Relaxed structures: Sc3InN

In Sc3InN, a fraction x of the N atoms was replaced by C. Every composition used one cell of 10 atoms with 2 of these sites, and the atoms and the lattice relaxed.

Sc3InN (Pm-3m), relaxed in LDA (VASP):
{"group": "Pm-3m", "cell": {"a": 4.374}, "sites": [["In", "1a", 0, 0, 0], ["N", "1b", 0.5, 0.5, 0.5], ["Sc", "3c", 0, 0.5, 0.5]]}

Sc3InN (Pm-3m), relaxed in AM05 (SIESTA):
{"group": "Pm-3m", "cell": {"a": 4.433}, "sites": [["In", "1a", 0, 0, 0], ["N", "1b", 0.5, 0.5, 0.5], ["Sc", "3c", 0, 0.5, 0.5]]}

Sc6In2CN (Fm-3m), relaxed in PBEsol (Quantum ESPRESSO):
{"group": "Fm-3m", "cell": {"a": 8.914}, "sites": [["C", "4a", 0, 0, 0], ["In", "8c", 0.25, 0.25, 0.25], ["N", "4b", 0, 0, 0.5], ["Sc", "24e", 0, 0, 0.2508]]}

Sc6In2CN (Fm-3m), relaxed in LDA (VASP):
{"group": "Fm-3m", "cell": {"a": 8.833}, "sites": [["C", "4a", 0, 0, 0], ["In", "8c", 0.25, 0.25, 0.25], ["N", "4b", 0, 0, 0.5], ["Sc", "24e", 0, 0, 0.251]]}

Sc6In2CN (Fm-3m), relaxed in AM05 (SIESTA):
{"group": "Fm-3m", "cell": {"a": 8.945}, "sites": [["C", "4a", 0, 0, 0], ["In", "8c", 0.25, 0.25, 0.25], ["N", "4b", 0, 0, 0.5], ["Sc", "24e", 0, 0, 0.2507]]}
